Relaxed structures: La2Rh2Au

In La2Rh2Au, a fraction x of the Rh atoms was replaced by Ir. Every composition used one cell of 10 atoms with 4 of these sites, and the atoms and the lattice relaxed.

La2Rh2Au (P2/m), relaxed in r2SCAN (our DFT code):
{"group": "P2/m", "cell": {"a": 3.982, "b": 3.897, "c": 7.734, "beta": 104.88}, "sites": [["Au", "1e", 0.5, 0.5, 0], ["La", "2m", 0.1364, 0, 0.2735], ["Rh", "2n", 0.3179, 0.5, 0.6353]]}

La2Rh2Au (P2/m), relaxed in r2SCAN-L (VASP):
{"group": "P2/m", "cell": {"a": 4.013, "b": 3.911, "c": 7.765, "beta": 104.95}, "sites": [["Au", "1e", 0.5, 0.5, 0], ["La", "2m", 0.1365, 0, 0.2732], ["Rh", "2n", 0.3169, 0.5, 0.6336]]}

La4IrRh3Au2 (Cm), relaxed in PBEsol (our DFT code):
{"group": "Cm", "cell": {"a": 7.914, "b": 7.777, "c": 7.515, "beta": 105.29}, "sites": [["Au", "2a", 0.0002, 0.5, 0.0011], ["Au", "2a", 0.4996, 0.5, 0.9974], ["Ir", "2a", 0.4062, 0.5, 0.6187], ["La", "4b", 0.1848, 0.2498, 0.7384], ["La", "4b", 0.3164, 0.2484, 0.2659], ["Rh", "2a", 0.0928, 0, 0.372], ["Rh", "2a", 0.0941, 0.5, 0.3774], ["Rh", "2a", 0.4047, 0, 0.6249]]}

La4IrRh3Au2 (Cm), relaxed in r2SCAN-L (VASP):
{"group": "Cm", "cell": {"a": 8.067, "b": 7.899, "c": 7.678, "beta": 105.35}, "sites": [["Au", "2a", 0.0009, 0.5, 0.0025], ["Au", "2a", 0.4993, 0.5, 0.9965], ["Ir", "2a", 0.407, 0.5, 0.6191], ["La", "4b", 0.1835, 0.2496, 0.7329], ["La", "4b", 0.3176, 0.2483, 0.2713], ["Rh", "2a", 0.0926, 0.5, 0.3764], ["Rh", "2a", 0.0926, 0, 0.3675], ["Rh", "2a", 0.4054, 0, 0.6296]]}

La2IrRhAu (Pm), relaxed in r2SCAN (our DFT code):
{"group": "Pm", "cell": {"a": 4.027, "b": 3.969, "c": 7.571, "beta": 105.36}, "sites": [["Au", "1b", 0.4994, 0.5, 0.9989], ["Ir", "1b", 0.3104, 0.5, 0.6212], ["La", "1a", 0.136, 0, 0.2717], ["La", "1a", 0.8673, 0, 0.7349], ["Rh", "1b", 0.6868, 0.5, 0.3733]]}

La2IrRhAu (Pm), relaxed in PBEsol (our DFT code):
{"group": "Pm", "cell": {"a": 3.983, "b": 3.911, "c": 7.478, "beta": 105.35}, "sites": [["Au", "1b", 0.4992, 0.5, 0.9989], ["Ir", "1b", 0.3095, 0.5, 0.6196], ["La", "1a", 0.1344, 0, 0.2678], ["La", "1a", 0.869, 0, 0.7387], ["Rh", "1b", 0.6879, 0.5, 0.3751]]}

La2IrRhAu (Pm), relaxed in r2SCAN-L (VASP):
{"group": "Pm", "cell": {"a": 4.056, "b": 3.97, "c": 7.633, "beta": 105.33}, "sites": [["Au", "1b", 0.4993, 0.5, 0.999], ["Ir", "1b", 0.3102, 0.5, 0.6209], ["La", "1a", 0.137, 0, 0.2731], ["La", "1a", 0.8672, 0, 0.7345], ["Rh", "1b", 0.6862, 0.5, 0.3725]]}

La2IrRhAu (Pm), relaxed in HSE06 (our DFT code):
{"group": "Pm", "cell": {"a": 4.036, "b": 3.953, "c": 7.593, "beta": 105.38}, "sites": [["Au", "1b", 0.4989, 0.5, 0.9983], ["Ir", "1b", 0.3109, 0.5, 0.6218], ["La", "1a", 0.1376, 0, 0.2755], ["La", "1a", 0.8659, 0, 0.7316], ["Rh", "1b", 0.6867, 0.5, 0.3729]]}

La4Ir3RhAu2 (Cm), relaxed in PBEsol (our DFT code):
{"group": "Cm", "cell": {"a": 8.004, "b": 7.884, "c": 7.45, "beta": 105.6}, "sites": [["Au", "2a", 0.0007, 0.5, 0.999], ["Au", "2a", 0.4991, 0.5, 0.0002], ["Ir", "2a", 0.0934, 0, 0.3786], ["Ir", "2a", 0.4024, 0, 0.6181], ["Ir", "2a", 0.4078, 0.5, 0.6215], ["La", "4b", 0.1841, 0.2517, 0.7362], ["La", "4b", 0.3164, 0.2498, 0.2659], ["Rh", "2a", 0.0957, 0.5, 0.3784]]}

La4Ir3RhAu2 (Cm), relaxed in r2SCAN-L (VASP):
{"group": "Cm", "cell": {"a": 8.14, "b": 7.984, "c": 7.614, "beta": 105.52}, "sites": [["Au", "2a", 0.0007, 0.5, 0.9983], ["Au", "2a", 0.4991, 0.5, 0.001], ["Ir", "2a", 0.0925, 0, 0.3771], ["Ir", "2a", 0.4032, 0, 0.6189], ["Ir", "2a", 0.4083, 0.5, 0.625], ["La", "4b", 0.183, 0.2519, 0.7321], ["La", "4b", 0.3174, 0.25, 0.2709], ["Rh", "2a", 0.0953, 0.5, 0.3738]]}

La2Ir2Au (P2/m), relaxed in r2SCAN (our DFT code):
{"group": "P2/m", "cell": {"a": 4.06, "b": 4.029, "c": 7.486, "beta": 105.63}, "sites": [["Au", "1e", 0.5, 0.5, 0], ["Ir", "2n", 0.3083, 0.5, 0.6179], ["La", "2m", 0.1342, 0, 0.2661]]}

La2Ir2Au (P2/m), relaxed in PBEsol (our DFT code):
{"group": "P2/m", "cell": {"a": 4.024, "b": 3.969, "c": 7.406, "beta": 105.7}, "sites": [["Au", "1e", 0.5, 0.5, 0], ["Ir", "2n", 0.3085, 0.5, 0.6178], ["La", "2m", 0.1327, 0, 0.264]]}

La2Ir2Au (P2/m), relaxed in HSE06 (our DFT code):
{"group": "P2/m", "cell": {"a": 4.072, "b": 4.021, "c": 7.481, "beta": 105.78}, "sites": [["Au", "1e", 0.5, 0.5, 0], ["Ir", "2n", 0.3074, 0.5, 0.6147], ["La", "2m", 0.1337, 0, 0.2675]]}
